Crystal record: CoPdZn10 (C2/m)

This crystal was derived from PdZn5 (Cmmm) by replacing 50% of the Pd by Pt in an ordered pattern, then replacing Pt by Co.

The geometry is from r2SCAN (our DFT code, 500 eV cutoff) under symmetry constraints. Values from the hybrid HISS (our DFT code) and PBEsol (our DFT code) follow a separate relaxation.

Computing times, on virtual CPUs of a shared AMD EPYC server
Method | k-points | One run
r2SCAN (our DFT code) | 6×6×5 | 82 s on 1 CPU
PBEsol (our DFT code) | 6×6×5 | 46 s on 1 CPU
rMS-RPBEl (VASP) | 6×6×5 | not given
r2SCAN (our DFT code, second run) | 6×6×5 | 49 s on 1 CPU
HISS (our DFT code) | 6×6×5 | 80 s on 6 CPUs
One run is the wall time to compute the 12-atom cell from scratch, at fixed geometry with those k-points, plus any analysis of its bands, orbitals and charges, which differs between methods.

The properties listed below are for a state with no moment on Co. HISS tends to make a metal's bands too wide and its moments too large, so a GGA is often nearer to measurement. HISS is a doubly range-separated hybrid on PBE, with exact exchange only at middle range. The density of states is a broadened average over interpolated bands, and can be 20% or more from the value at the Fermi level itself.

data_CoPdZn10
_symmetry_space_group_name_H-M 'C2/m'
_symmetry_Int_Tables_number 12
_cell_length_a 7.534
_cell_length_b 7.491
_cell_length_c 6.013
_cell_angle_alpha 90
_cell_angle_beta 108.26
_cell_angle_gamma 90
loop_
_atom_site_label
_atom_site_fract_x
_atom_site_fract_y
_atom_site_fract_z
Zn1 0.25 0.25 0
Zn2 0.163 0 0.6782
Zn3 0.3278 0 0.3329
Zn4 0.0824 0.2448 0.329
Co1 0 0 0
Pd1 0 0.5 0

Property | Method and value
Formation energy (eV/atom) | r2SCAN gives −0.111, PBEsol gives −0.135
Volume per atom (Å³) | r2SCAN gives 13.43, HISS gives 13.74, PBEsol gives 13.26
Bulk modulus (GPa) | PBEsol gives 122
Density of states within 0.4 eV of E_F (states/eV per atom) | r2SCAN gives 0.32, HISS gives 0.22, PBEsol gives 0.34
Highest phonon at Γ (cm⁻¹) | r2SCAN gives 230, PBEsol gives 231

It has no band gap in r2SCAN, and the states at the Fermi level are mainly Zn p and Co d. It has none in HISS either.

At 0 K, r2SCAN finds no imaginary vibration at the zone centre.